Relaxed structures: CoIrGeSi3

In CoIrGeSi3, a fraction x of the Co atoms was replaced by Pt. Every composition used one cell of 12 atoms with 2 of these sites, and the atoms and the lattice relaxed.

CoIrGeSi3 (Cm), relaxed in r2SCAN (our DFT code):
{"group": "Cm", "cell": {"a": 6.575, "b": 3.793, "c": 7.259, "beta": 107.61}, "sites": [["Co", "2a", 0.4989, 0.5, 0.996], ["Ge", "2a", 0.1106, 0, 0.3311], ["Ir", "2a", 0.0078, 0.5, 0.5242], ["Si", "2a", 0.126, 0.5, 0.8776], ["Si", "2a", 0.3678, 0, 0.1027], ["Si", "2a", 0.389, 0.5, 0.6683]]}

CoIrGeSi3 (Cm), relaxed in PBEsol (our DFT code):
{"group": "Cm", "cell": {"a": 6.607, "b": 3.816, "c": 7.172, "beta": 107.94}, "sites": [["Co", "2a", 0.4989, 0.5, 0.9959], ["Ge", "2a", 0.1118, 0, 0.3359], ["Ir", "2a", 0.0067, 0.5, 0.5211], ["Si", "2a", 0.1265, 0.5, 0.8799], ["Si", "2a", 0.3683, 0, 0.1034], ["Si", "2a", 0.3878, 0.5, 0.6638]]}

CoIrGeSi3 (Cm), relaxed in SOGGA (VASP):
{"group": "Cm", "cell": {"a": 6.603, "b": 3.816, "c": 7.109, "beta": 108.06}, "sites": [["Co", "2a", 0.0011, 0, 0.004], ["Ge", "2a", 0.3878, 0.5, 0.6627], ["Ir", "2a", 0.4944, 0, 0.4825], ["Si", "2a", 0.1125, 0, 0.3374], ["Si", "2a", 0.131, 0.5, 0.8941], ["Si", "2a", 0.3732, 0, 0.1192]]}

CoIrGeSi3 (Cm), relaxed in r2SCAN+rVV10 (our DFT code):
{"group": "Cm", "cell": {"a": 6.563, "b": 3.786, "c": 7.236, "beta": 107.64}, "sites": [["Co", "2a", 0.4989, 0.5, 0.9961], ["Ge", "2a", 0.1106, 0, 0.3315], ["Ir", "2a", 0.0073, 0.5, 0.5228], ["Si", "2a", 0.126, 0.5, 0.8777], ["Si", "2a", 0.3682, 0, 0.104], ["Si", "2a", 0.389, 0.5, 0.6679]]}

CoIrGeSi3 (Cm), relaxed in HSE06 (our DFT code):
{"group": "Cm", "cell": {"a": 6.524, "b": 3.771, "c": 7.277, "beta": 107.42}, "sites": [["Co", "2a", 0.0011, 0, 0.0039], ["Ge", "2a", 0.3902, 0.5, 0.6705], ["Ir", "2a", 0.4925, 0, 0.4764], ["Si", "2a", 0.1102, 0, 0.3301], ["Si", "2a", 0.1312, 0.5, 0.8948], ["Si", "2a", 0.3749, 0, 0.1243]]}

CoPtIr2Ge2Si6 (Pm), relaxed in PBEsol (our DFT code):
{"group": "Pm", "cell": {"a": 7.011, "b": 3.943, "c": 7.038, "beta": 110.57}, "sites": [["Co", "1b", 0.5023, 0.5, 0.0033], ["Ge", "1a", 0.8708, 0, 0.6256], ["Ge", "1b", 0.383, 0.5, 0.6431], ["Ir", "1a", 0.4949, 0, 0.4859], ["Ir", "1b", 0.9984, 0.5, 0.4943], ["Pt", "1a", 0.0015, 0, 0.0072], ["Si", "1a", 0.1262, 0, 0.3762], ["Si", "1a", 0.3888, 0, 0.1171], ["Si", "1a", 0.6147, 0, 0.8868], ["Si", "1b", 0.1474, 0.5, 0.882], ["Si", "1b", 0.6175, 0.5, 0.3528], ["Si", "1b", 0.8547, 0.5, 0.1258]]}

CoPtIr2Ge2Si6 (Pm), relaxed in SOGGA (VASP):
{"group": "Pm", "cell": {"a": 6.995, "b": 3.931, "c": 7.013, "beta": 110.67}, "sites": [["Co", "1b", 0.5022, 0.5, 0.003], ["Ge", "1a", 0.8709, 0, 0.6257], ["Ge", "1b", 0.3827, 0.5, 0.6428], ["Ir", "1a", 0.4952, 0, 0.487], ["Ir", "1b", 0.9984, 0.5, 0.4949], ["Pt", "1a", 0.0016, 0, 0.0071], ["Si", "1a", 0.1261, 0, 0.3762], ["Si", "1a", 0.3887, 0, 0.1165], ["Si", "1a", 0.6148, 0, 0.8864], ["Si", "1b", 0.1472, 0.5, 0.8824], ["Si", "1b", 0.6175, 0.5, 0.353], ["Si", "1b", 0.8548, 0.5, 0.125]]}

CoPtIr2Ge2Si6 (Pm), relaxed in r2SCAN+rVV10 (our DFT code):
{"group": "Pm", "cell": {"a": 7.013, "b": 3.932, "c": 7.038, "beta": 110.78}, "sites": [["Co", "1b", 0.5021, 0.5, 0.0032], ["Ge", "1a", 0.871, 0, 0.6254], ["Ge", "1b", 0.3833, 0.5, 0.6432], ["Ir", "1a", 0.4951, 0, 0.4856], ["Ir", "1b", 0.9988, 0.5, 0.4945], ["Pt", "1a", 0.0007, 0, 0.0071], ["Si", "1a", 0.1264, 0, 0.3762], ["Si", "1a", 0.3889, 0, 0.1168], ["Si", "1a", 0.6142, 0, 0.8873], ["Si", "1b", 0.1475, 0.5, 0.8823], ["Si", "1b", 0.6176, 0.5, 0.3525], ["Si", "1b", 0.8543, 0.5, 0.1259]]}

CoPtIr2Ge2Si6 (Pm), relaxed in HSE06 (our DFT code):
{"group": "Pm", "cell": {"a": 7.019, "b": 3.932, "c": 7.021, "beta": 110.84}, "sites": [["Co", "1b", 0.9965, 0.5, 0.498], ["Ge", "1a", 0.376, 0, 0.1292], ["Ge", "1b", 0.3576, 0.5, 0.6174], ["Ir", "1a", 0.5138, 0, 0.5045], ["Ir", "1b", 0.5056, 0.5, 0.0009], ["Pt", "1a", 0.9931, 0, 0.9995], ["Si", "1a", 0.1124, 0, 0.3861], ["Si", "1a", 0.6226, 0, 0.8729], ["Si", "1a", 0.8834, 0, 0.6113], ["Si", "1b", 0.1177, 0.5, 0.8521], ["Si", "1b", 0.6464, 0.5, 0.3817], ["Si", "1b", 0.8747, 0.5, 0.1464]]}

PtIrGeSi3 (Cm), relaxed in r2SCAN (our DFT code):
{"group": "Cm", "cell": {"a": 7.042, "b": 4.077, "c": 7.132, "beta": 109.57}, "sites": [["Ge", "2a", 0.1249, 0, 0.3782], ["Ir", "2a", 0.0023, 0.5, 0.5072], ["Pt", "2a", 0.4984, 0.5, 0.9946], ["Si", "2a", 0.1212, 0.5, 0.8669], ["Si", "2a", 0.3757, 0.5, 0.6242], ["Si", "2a", 0.3774, 0, 0.1289]]}

PtIrGeSi3 (Cm), relaxed in PBEsol (our DFT code):
{"group": "Cm", "cell": {"a": 7.046, "b": 4.073, "c": 7.108, "beta": 109.58}, "sites": [["Ge", "2a", 0.1255, 0, 0.3786], ["Ir", "2a", 0.0024, 0.5, 0.5068], ["Pt", "2a", 0.4981, 0.5, 0.9947], ["Si", "2a", 0.1218, 0.5, 0.8679], ["Si", "2a", 0.3753, 0.5, 0.6235], ["Si", "2a", 0.3768, 0, 0.1285]]}

PtIrGeSi3 (Cm), relaxed in SOGGA (VASP):
{"group": "Cm", "cell": {"a": 7.023, "b": 4.061, "c": 7.082, "beta": 109.56}, "sites": [["Ge", "2a", 0.1253, 0, 0.3784], ["Ir", "2a", 0.0018, 0.5, 0.5064], ["Pt", "2a", 0.4987, 0.5, 0.9949], ["Si", "2a", 0.1221, 0.5, 0.8684], ["Si", "2a", 0.3751, 0.5, 0.6237], ["Si", "2a", 0.377, 0, 0.1282]]}

PtIrGeSi3 (Cm), relaxed in r2SCAN+rVV10 (our DFT code):
{"group": "Cm", "cell": {"a": 7.028, "b": 4.067, "c": 7.115, "beta": 109.56}, "sites": [["Ge", "2a", 0.1248, 0, 0.3781], ["Ir", "2a", 0.0021, 0.5, 0.507], ["Pt", "2a", 0.4986, 0.5, 0.9947], ["Si", "2a", 0.1214, 0.5, 0.8671], ["Si", "2a", 0.3756, 0.5, 0.6242], ["Si", "2a", 0.3774, 0, 0.1289]]}

PtIrGeSi3 (Cm), relaxed in HSE06 (our DFT code):
{"group": "Cm", "cell": {"a": 7.018, "b": 4.065, "c": 7.12, "beta": 109.59}, "sites": [["Ge", "2a", 0.1245, 0, 0.378], ["Ir", "2a", 0.002, 0.5, 0.507], ["Pt", "2a", 0.4988, 0.5, 0.9948], ["Si", "2a", 0.1212, 0.5, 0.8667], ["Si", "2a", 0.3757, 0.5, 0.6241], ["Si", "2a", 0.3779, 0, 0.1293]]}
